Relaxed structures: Mn2Pt5Zn

The outermost plane of Mn on both faces of a (100) film of Mn2Pt5Zn was replaced by V, Cr or Fe. The film has 24 atoms in its cell. They relaxed, at the in-plane lattice that an earlier step gave it.

A (100) film of Mn2Pt5Zn, about 8 Å thick ({110} on the underlying cubic axes), spin-polarized, relaxed in PBEsol:
24
Lattice="10.8182 0 0 0 3.9097 0 0 0 20.8718" pbc="T T F"
Mn 3.93 0 6.712
Pt 1.265 0 6.812
Pt 8.066 1.955 7.586
Zn 10.697 1.955 7.581
Pt 5.43 1.955 7.747
Pt 2.732 1.955 7.88
Mn 6.857 0 8.79
Pt 9.573 0 8.861
Mn 1.427 0 9.316
Pt 4.168 0 9.324
Pt 8.083 1.955 10.243
Pt 0 1.955 10.436
Zn 5.409 1.955 10.436
Pt 2.735 1.955 10.629
Pt 6.65 0 11.548
Mn 9.391 0 11.556
Pt 1.245 0 12.011
Mn 3.962 0 12.082
Pt 8.087 1.955 12.992
Pt 5.388 1.955 13.125
Zn 0.121 1.955 13.29
Pt 2.752 1.955 13.285
Pt 9.553 0 14.06
Mn 6.888 0 14.16

A (100) film of Mn2Pt5Zn, about 8 Å thick ({110} on the underlying cubic axes), spin-polarized, relaxed in r2SCAN:
24
Lattice="10.8182 0 0 0 3.9097 0 0 0 20.8718" pbc="T T F"
Mn 3.942 0 6.61
Pt 1.256 0 6.715
Pt 8.105 1.955 7.529
Zn 10.719 1.955 7.548
Pt 5.447 1.955 7.68
Pt 2.719 1.955 7.841
Mn 6.859 0 8.781
Pt 9.584 0 8.846
Mn 1.431 0 9.283
Pt 4.174 0 9.275
Pt 8.054 1.955 10.229
Pt 0 1.955 10.436
Zn 5.409 1.955 10.436
Pt 2.764 1.955 10.643
Pt 6.644 0 11.597
Mn 9.387 0 11.589
Pt 1.234 0 12.026
Mn 3.959 0 12.091
Pt 8.099 1.955 13.03
Pt 5.371 1.955 13.191
Zn 0.099 1.955 13.323
Pt 2.713 1.955 13.343
Pt 9.562 0 14.156
Mn 6.876 0 14.262

A (100) film of Mn2Pt5Zn, about 8 Å thick ({110} on the underlying cubic axes), with V for the outermost Mn, spin-polarized, relaxed in PBEsol:
24
Lattice="10.8182 0 0 0 3.9097 0 0 0 20.4472" pbc="T T F"
Pt 1.335 0 6.609
V 3.914 0 6.668
Pt 5.409 1.955 7.389
Pt 8.038 1.955 7.356
Zn 10.704 1.955 7.361
Pt 2.767 1.955 7.619
Mn 6.903 0 8.555
Pt 9.587 0 8.612
Mn 1.423 0 9.149
Pt 4.246 0 9.099
Pt 8.09 1.955 10.029
Pt 0 1.955 10.224
Zn 5.409 1.955 10.224
Pt 2.729 1.955 10.418
Pt 6.572 0 11.349
Mn 9.395 0 11.298
Pt 1.231 0 11.835
Mn 3.915 0 11.892
Pt 8.051 1.955 12.828
Zn 0.114 1.955 13.087
Pt 2.78 1.955 13.091
Pt 5.409 1.955 13.059
V 6.904 0 13.779
Pt 9.483 0 13.838

A (100) film of Mn2Pt5Zn, about 8 Å thick ({110} on the underlying cubic axes), with V for the outermost Mn, spin-polarized, relaxed in r2SCAN:
24
Lattice="10.8182 0 0 0 3.9097 0 0 0 20.4472" pbc="T T F"
Pt 1.297 0 6.512
V 3.915 0 6.531
Pt 8.093 1.955 7.314
Zn 10.724 1.955 7.324
Pt 5.449 1.955 7.369
Pt 2.776 1.955 7.567
Mn 6.895 0 8.555
Pt 9.605 0 8.61
Mn 1.442 0 9.095
Pt 4.231 0 9.078
Pt 8.075 1.955 10.035
Pt 0 1.955 10.224
Zn 5.409 1.955 10.224
Pt 2.743 1.955 10.412
Pt 6.587 0 11.369
Mn 9.376 0 11.352
Pt 1.213 0 11.837
Mn 3.923 0 11.892
Pt 8.042 1.955 12.88
Zn 0.095 1.955 13.123
Pt 2.725 1.955 13.133
Pt 5.369 1.955 13.079
V 6.903 0 13.917
Pt 9.521 0 13.935

A (100) film of Mn2Pt5Zn, about 8 Å thick ({110} on the underlying cubic axes), with Cr for the outermost Mn, spin-polarized, relaxed in PBEsol:
24
Lattice="10.8182 0 0 0 3.9097 0 0 0 20.4472" pbc="T T F"
Cr 3.912 0 6.547
Pt 1.282 0 6.621
Pt 8.061 1.955 7.377
Zn 10.696 1.955 7.364
Pt 5.432 1.955 7.508
Pt 2.761 1.955 7.641
Mn 6.872 0 8.575
Pt 9.585 0 8.638
Mn 1.439 0 9.117
Pt 4.193 0 9.129
Pt 8.098 1.955 10.039
Pt 0 1.955 10.224
Zn 5.409 1.955 10.224
Pt 2.72 1.955 10.408
Pt 6.625 0 11.318
Mn 9.379 0 11.33
Pt 1.233 0 11.809
Mn 3.946 0 11.872
Pt 8.057 1.955 12.806
Pt 5.386 1.955 12.939
Zn 0.122 1.955 13.083
Pt 2.757 1.955 13.071
Pt 9.536 0 13.827
Cr 6.906 0 13.9

A (100) film of Mn2Pt5Zn, about 8 Å thick ({110} on the underlying cubic axes), with Cr for the outermost Mn, spin-polarized, relaxed in r2SCAN:
24
Lattice="10.8182 0 0 0 3.9097 0 0 0 20.4472" pbc="T T F"
Cr 3.943 0 6.405
Pt 1.236 0 6.531
Pt 8.082 1.955 7.325
Zn 10.695 1.955 7.323
Pt 5.436 1.955 7.457
Pt 2.733 1.955 7.59
Mn 6.86 0 8.573
Pt 9.585 0 8.627
Mn 1.441 0 9.078
Pt 4.191 0 9.078
Pt 8.069 1.955 10.034
Pt 0 1.955 10.224
Zn 5.409 1.955 10.224
Pt 2.749 1.955 10.413
Pt 6.627 0 11.369
Mn 9.378 0 11.369
Pt 1.233 0 11.82
Mn 3.958 0 11.874
Pt 8.085 1.955 12.858
Pt 5.382 1.955 12.99
Zn 0.123 1.955 13.124
Pt 2.736 1.955 13.122
Pt 9.582 0 13.916
Cr 6.875 0 14.042

A (100) film of Mn2Pt5Zn, about 8 Å thick ({110} on the underlying cubic axes), with Fe for the outermost Mn, spin-polarized, relaxed in PBEsol:
24
Lattice="10.8182 0 0 0 3.9097 0 0 0 20.4472" pbc="T T F"
Pt 1.286 0 6.621
Fe 3.908 0 6.601
Pt 8.05 1.955 7.379
Zn 10.688 1.955 7.357
Pt 5.413 1.955 7.48
Pt 2.753 1.955 7.635
Mn 6.869 0 8.572
Pt 9.577 0 8.631
Mn 1.423 0 9.125
Pt 4.207 0 9.105
Pt 8.089 1.955 10.041
Pt 0 1.955 10.224
Zn 5.409 1.955 10.224
Pt 2.729 1.955 10.406
Pt 6.611 0 11.342
Mn 9.395 0 11.323
Pt 1.241 0 11.817
Mn 3.949 0 11.875
Pt 8.066 1.955 12.812
Pt 5.405 1.955 12.967
Zn 0.13 1.955 13.09
Pt 2.769 1.955 13.068
Fe 6.91 0 13.847
Pt 9.532 0 13.826

A (100) film of Mn2Pt5Zn, about 8 Å thick ({110} on the underlying cubic axes), with Fe for the outermost Mn, spin-polarized, relaxed in r2SCAN:
24
Lattice="10.8182 0 0 0 3.9097 0 0 0 20.4472" pbc="T T F"
Pt 1.287 0 6.533
Fe 3.907 0 6.545
Pt 8.081 1.955 7.316
Zn 10.706 1.955 7.317
Pt 5.426 1.955 7.374
Pt 2.755 1.955 7.589
Mn 6.875 0 8.557
Pt 9.596 0 8.608
Mn 1.434 0 9.099
Pt 4.223 0 9.067
Pt 8.065 1.955 10.029
Pt 0 1.955 10.224
Zn 5.409 1.955 10.224
Pt 2.753 1.955 10.418
Mn 9.384 0 11.348
Pt 6.595 0 11.38
Pt 1.222 0 11.839
Mn 3.943 0 11.891
Pt 8.064 1.955 12.858
Zn 0.113 1.955 13.13
Pt 2.737 1.955 13.131
Pt 5.392 1.955 13.073
Fe 6.911 0 13.903
Pt 9.531 0 13.914
